Relaxed structures: Cs2PdI6

Films of Cs2PdI6 with (100) faces were cut to different thicknesses. Each has the bulk's composition, and bare surfaces. Indices refer to the conventional cell of the ordered crystal (I4/mmm). The in-plane lattice was held at the bulk's, and all atoms relaxed.

Cs2PdI6 (I4/mmm), relaxed in r2SCAN (VASP):
{"group": "I4/mmm", "cell": {"a": 9.124, "c": 9.22}, "sites": [["Cs", "4d", 0, 0.5, 0.25], ["I", "4e", 0, 0, 0.3448], ["I", "8h", 0.2055, 0.2055, 0], ["Pd", "2a", 0, 0, 0]]}

Cs2PdI6 (I4/mmm), relaxed in PBE (GPAW):
{"group": "I4/mmm", "cell": {"a": 9.233, "c": 9.34}, "sites": [["Cs", "4d", 0, 0.5, 0.25], ["I", "4e", 0, 0, 0.3451], ["I", "8h", 0.2045, 0.2045, 0], ["Pd", "2a", 0, 0, 0]]}

The (100) surface of Cs2PdI6 (I4/mmm), 4.6 Å film, relaxed in r2SCAN (VASP):
9
Lattice="9.1232 0 0 0 9.2187 0 0 0 16.7613" pbc="T T F"
I 2.666 4.609 6.503
I 6.457 4.609 6.503
I 4.562 1.416 8.381
Cs 0 2.499 8.381
Pd 4.562 4.609 8.381
Cs 0 6.719 8.381
I 4.562 7.803 8.381
I 2.666 4.609 10.258
I 6.457 4.609 10.258

The (100) surface of Cs2PdI6 (I4/mmm), 4.6 Å film, relaxed in PBE (GPAW):
9
Lattice="9.2333 0 0 0 9.3393 0 0 0 16.7613" pbc="T T F"
I 2.701 4.67 6.498
I 6.532 4.67 6.498
I 4.617 1.429 8.381
Cs 0 2.562 8.381
Pd 4.617 4.67 8.381
Cs 0 6.778 8.381
I 4.617 7.91 8.381
I 2.701 4.67 10.263
I 6.532 4.67 10.263

The (100) surface of Cs2PdI6 (I4/mmm), 9.2 Å film, relaxed in r2SCAN (VASP):
18
Lattice="9.1232 0 0 0 9.2187 0 0 0 21.377" pbc="T T F"
I 2.664 4.609 6.607
I 6.459 4.609 6.607
I 4.562 1.418 8.186
I 4.562 7.8 8.186
Pd 4.562 4.609 8.461
Cs 0 2.416 8.599
Cs 0 6.802 8.599
I 2.69 4.609 10.356
I 6.434 4.609 10.356
I 1.872 0 11.021
I 7.251 0 11.021
Cs 4.562 2.193 12.778
Cs 4.562 7.026 12.778
Pd 0 0 12.916
I 0 3.191 13.191
I 0 6.028 13.191
I 1.897 0 14.77
I 7.226 0 14.77

The (100) surface of Cs2PdI6 (I4/mmm), 9.2 Å film, relaxed in PBE (GPAW):
18
Lattice="9.2333 0 0 0 9.3393 0 0 0 21.377" pbc="T T F"
I 2.704 4.67 6.621
I 6.529 4.67 6.621
I 4.617 1.434 8.084
I 4.617 7.905 8.084
Pd 4.617 4.67 8.485
Cs 0 2.468 8.616
Cs 0 6.871 8.616
I 2.729 4.67 10.391
I 6.504 4.67 10.391
I 1.887 0 10.986
I 7.346 0 10.986
Cs 4.617 2.202 12.761
Cs 4.617 7.138 12.761
Pd 0 0 12.892
I 0 3.236 13.293
I 0 6.104 13.293
I 1.912 0 14.756
I 7.321 0 14.756

The (100) surface of Cs2PdI6 (I4/mmm), 13.8 Å film, relaxed in r2SCAN (VASP):
27
Lattice="9.1232 0 0 0 9.2187 0 0 0 25.9926" pbc="T T F"
I 2.656 4.609 6.609
I 6.467 4.609 6.609
I 4.562 1.42 8.266
I 4.562 7.799 8.266
Pd 4.562 4.609 8.458
Cs 0 2.413 8.616
Cs 0 6.806 8.616
I 2.704 4.609 10.355
I 6.42 4.609 10.355
I 1.881 0 11.121
I 7.242 0 11.121
Pd 0 0 12.996
Cs 4.562 2.309 12.996
I 0 3.182 12.996
I 0 6.037 12.996
Cs 4.562 6.91 12.996
I 1.881 0 14.871
I 7.242 0 14.871
I 2.704 4.609 15.638
I 6.42 4.609 15.638
Cs 0 2.413 17.376
Cs 0 6.806 17.376
Pd 4.562 4.609 17.534
I 4.562 1.42 17.727
I 4.562 7.799 17.727
I 2.656 4.609 19.383
I 6.467 4.609 19.383

The (100) surface of Cs2PdI6 (I4/mmm), 13.8 Å film, relaxed in PBE (GPAW):
27
Lattice="9.2333 0 0 0 9.3393 0 0 0 25.9926" pbc="T T F"
I 2.693 4.67 6.574
I 6.54 4.67 6.574
I 4.617 1.435 8.139
I 4.617 7.905 8.139
Pd 4.617 4.67 8.43
Cs 0 2.462 8.601
Cs 0 6.877 8.601
I 2.745 4.67 10.338
I 6.489 4.67 10.338
I 1.893 0 11.106
I 7.34 0 11.106
Pd 0 0 12.996
Cs 4.617 2.339 12.996
I 0 3.225 12.996
I 0 6.114 12.996
Cs 4.617 7.001 12.996
I 1.893 0 14.887
I 7.34 0 14.887
I 2.745 4.67 15.654
I 6.489 4.67 15.654
Cs 0 2.462 17.391
Cs 0 6.877 17.391
Pd 4.617 4.67 17.563
I 4.617 1.435 17.853
I 4.617 7.905 17.853
I 2.693 4.67 19.418
I 6.54 4.67 19.418

The (100) surface of Cs2PdI6 (I4/mmm), 18.5 Å film, relaxed in r2SCAN (VASP):
36
Lattice="9.1232 0 0 0 9.2187 0 0 0 30.6082" pbc="T T F"
I 2.66 4.609 6.618
I 6.463 4.609 6.618
I 4.562 1.418 8.229
I 4.562 7.8 8.229
Pd 4.562 4.609 8.469
Cs 0 2.411 8.615
Cs 0 6.807 8.615
I 2.7 4.609 10.367
I 6.423 4.609 10.367
I 1.888 0 11.103
I 7.235 0 11.103
Pd 0 0 12.973
Cs 4.562 2.312 13.01
Cs 4.562 6.906 13.01
I 0 3.183 13.062
I 0 6.035 13.062
I 1.867 0 14.852
I 7.256 0 14.852
I 2.695 4.609 15.756
I 6.429 4.609 15.756
I 4.562 1.426 17.546
I 4.562 7.793 17.546
Cs 0 2.297 17.598
Pd 4.562 4.609 17.635
Cs 0 6.922 17.598
I 2.673 4.609 19.506
I 6.45 4.609 19.506
I 1.862 0 20.241
I 7.262 0 20.241
Cs 4.562 2.198 21.993
Cs 4.562 7.021 21.993
Pd 0 0 22.139
I 0 3.191 22.38
I 0 6.028 22.38
I 1.902 0 23.991
I 7.221 0 23.991

The (100) surface of Cs2PdI6 (I4/mmm), 18.5 Å film, relaxed in PBE (GPAW):
36
Lattice="9.2333 0 0 0 9.3393 0 0 0 30.6082" pbc="T T F"
I 2.698 4.67 6.587
I 6.535 4.67 6.587
I 4.617 1.434 8.087
I 4.617 7.906 8.087
Pd 4.617 4.67 8.445
Cs 0 2.463 8.596
Cs 0 6.876 8.596
I 2.74 4.67 10.354
I 6.493 4.67 10.354
I 1.903 0 11.049
I 7.33 0 11.049
Pd 0 0 12.932
Cs 4.617 2.337 12.989
Cs 4.617 7.003 12.989
I 0 3.226 13.082
I 0 6.114 13.082
I 1.878 0 14.825
I 7.355 0 14.825
I 2.738 4.67 15.783
I 6.495 4.67 15.783
I 4.617 1.444 17.527
I 4.617 7.895 17.527
Cs 0 2.333 17.619
Cs 0 7.006 17.619
Pd 4.617 4.67 17.676
I 2.714 4.67 19.56
I 6.52 4.67 19.56
I 1.876 0 20.254
I 7.357 0 20.254
Cs 4.617 2.207 22.013
Cs 4.617 7.133 22.013
Pd 0 0 22.163
I 0 3.236 22.521
I 0 6.103 22.521
I 1.919 0 24.022
I 7.315 0 24.022
